AuInSb (Amm2)

AuInSb was modelled from AuInSn (Amm2; itself made from AuIn2 by substitution) by replacing Sn by Sb.

Method
r2SCAN: meta-GGA DFT (VASP), gave the structure
PBEsol: plane-wave DFT (VASP), relaxed for itself
MACE-MPA-0: machine-learned potential, relaxed for itself

Computing times, on virtual CPUs of a shared AMD EPYC server
Method | k-points | One run
r2SCAN (VASP) | 7×4×4 | not given
r2SCAN (GPAW) | 7×4×4 | 20 min on 8 CPUs
PBEsol (VASP) | 7×4×4 | not given
SCAN (VASP) | 7×4×4 | not given
MACE-MPA-0 | n/a | under 1 s on 1 CPU
One run is the wall time to compute the 12-atom cell from scratch, at fixed geometry with those k-points, plus any analysis of its bands, orbitals and charges, which differs between methods.

The density of states is a broadened average over interpolated bands, and can be 20% or more from the value at the Fermi level itself.

Properties
Method | Formation energy (eV/atom) | Volume per atom (Å³) | Density of states within 0.4 eV of E_F (states/eV per atom)
r2SCAN | −0.097 | 25.15 | 0.36
PBEsol | −0.102 | 24.54 | 0.40
MACE-MPA-0 | −0.107 | 26.03 | n/a

It has no band gap in r2SCAN.

Stability
At 0 K, MACE-MPA-0 finds almost no stiffness against one strain.

Structure
The crystal is orthorhombic (Amm2). Its primitive cell in extended XYZ format, in Å:
12
Lattice="0 4.5694 0 6.6142 0 4.9928 6.6142 0 -4.9928" pbc="T T T"
In 4.899 0 0
In 1.717 0 0
In 5.025 2.285 2.453
In 5.025 2.285 -2.453
Sb 8.206 2.285 2.535
Sb 11.515 0 0
Sb 8.303 0 0
Sb 8.206 2.285 -2.535
Au 3.357 0 2.383
Au 13.222 2.285 0
Au 3.357 0 -2.383
Au 6.537 2.285 0